Hexagonal CaCu2Ge from first principles

The starting structure is a calculated one from the Alexandria database (agm002203455).

How was it computed?
r2SCAN: meta-GGA DFT (our DFT code), gave the structure
HSE06: hybrid DFT (our DFT code), at the r2SCAN geometry
PBEsol: plane-wave DFT (our DFT code), relaxed for itself
PET-MAD-S 1.6: machine-learned potential, relaxed for itself

Computing times, on virtual CPUs of a shared AMD EPYC server
Method | k-points | One run
r2SCAN (our DFT code) | 10×10×4 | 43 s on 1 CPU
r2SCAN (VASP) | 10×10×4 | not given
PBEsol (our DFT code) | 10×10×4 | 31 s on 1 CPU
r2SCAN+SOC (our DFT code) | 10×10×4 | 49 s on 2 CPUs
OFR2 (VASP) | 10×10×4 | not given
HSE06 (our DFT code) | 10×10×4 | 39 s on 8 CPUs
HSEsol (our DFT code) | 10×10×4 | 45 s on 8 CPUs
PET-MAD-S 1.6 | n/a | under 1 s on 1 CPU
One run is the wall time to compute the 8-atom cell from scratch, at fixed geometry with those k-points, plus any analysis of its bands, orbitals and charges, which differs between methods.

HSE06 tends to make a metal's bands too wide and its moments too large, so a GGA is often nearer to measurement. The density of states is a broadened average over interpolated bands, and can be 20% or more from the value at the Fermi level itself.

Where are the atoms?
data_CaCu2Ge
_symmetry_space_group_name_H-M 'P63/mmc'
_symmetry_Int_Tables_number 194
_cell_length_a 4.15
_cell_length_b 4.15
_cell_length_c 9.869
_cell_angle_alpha 90
_cell_angle_beta 90
_cell_angle_gamma 120
loop_
_atom_site_label
_atom_site_fract_x
_atom_site_fract_y
_atom_site_fract_z
Ca1 0.3333 0.6667 0.25
Cu1 0.6667 0.3333 0.0474
Ge1 0 0 0

What does the calculation predict?
Property | Method and value
Formation energy (eV/atom) | r2SCAN gives −0.302, PBEsol gives −0.293, PET-MAD-S 1.6 gives −0.311
Volume per atom (Å³) | r2SCAN gives 18.40, PBEsol gives 18.00, PET-MAD-S 1.6 gives 18.47
Bulk modulus (GPa) | PBEsol gives 66, PET-MAD-S 1.6 gives 63
Density of states at E_F (states/eV per atom) | r2SCAN gives 0.35, HSE06 gives 0.27, PBEsol gives 0.39
Shear modulus (GPa) | PBEsol gives 37, PET-MAD-S 1.6 gives 38
Debye temperature from elasticity (K) | PBEsol gives 326, PET-MAD-S 1.6 gives 333
Highest phonon at Γ (cm⁻¹) | PBEsol gives 241, PET-MAD-S 1.6 gives 247

It has no band gap in r2SCAN. It has none in HSE06 or HSEsol either.

What is known of its stability?
At 0 K, PBEsol finds no imaginary vibration at the zone centre.